Computed properties of BaPdMnAs2 (I-4m2)

BaPdMnAs2 was built from BaPdNiAs2 (I-4m2; itself made from BaPd2As2 by substitution) by replacing Ni by Mn.

How was it computed?
Structure relaxed by PBEsol in the program Quantum ESPRESSO. Relaxed separately: the machine-learned potential PET-OMat-S and PBE (VASP).

Computing times, on virtual CPUs of a shared server
Method | k-points | One run
PBEsol (Quantum ESPRESSO) | 9×9×9 | 1.9 min on 8 CPUs
PBE (VASP) | 9×9×9 | not given
PET-OMat-S | n/a | 4.9 s on 1 CPU
One run is the wall time to compute the 5-atom cell from scratch, at fixed geometry with those k-points, plus any analysis of its bands, orbitals and charges, which differs between methods.

The density of states is a broadened average over interpolated bands, and can be 20% or more from the value at the Fermi level itself. The formation energy's elemental references include antiferromagnetic fcc Mn. Bulk BaPdMnAs2 was computed with parallel spins. At its relaxed geometry under PBEsol, one antiparallel start ends about 55 meV per magnetic atom higher, and no other order was tried.

Where are the atoms?
The crystal is tetragonal (I-4m2). Its primitive cell in fractional coordinates:
a, b, c = 4.136, 4.136, 6.903 Å; α, β, γ = 107.43°, 107.43°, 90°
Mn 0.75 0.25 0.5
As 0.3598 0.3598 0.7195
As 0.6402 0.6402 0.2805
Pd 0.25 0.75 0.5
Ba 0 0 0

What is known of its stability?
At 0 K, PET-OMat-S finds no imaginary vibration in a supercell of 40 atoms.

What does the calculation predict?
Formation energy (eV/atom): PBEsol gives −0.675, PET-OMat-S gives −0.694, PBE gives −0.685
Spin moment per atom (μB): PBEsol gives 0.62, PBE gives 0.63
Volume per atom (Å³): PBEsol gives 21.39, PET-OMat-S gives 22.70, PBE gives 22.68
Bulk modulus (GPa): PET-OMat-S gives 53
Density of states at E_F (states/eV per atom): PBEsol gives 0.51, PBE gives 0.53

It has no band gap in PBEsol.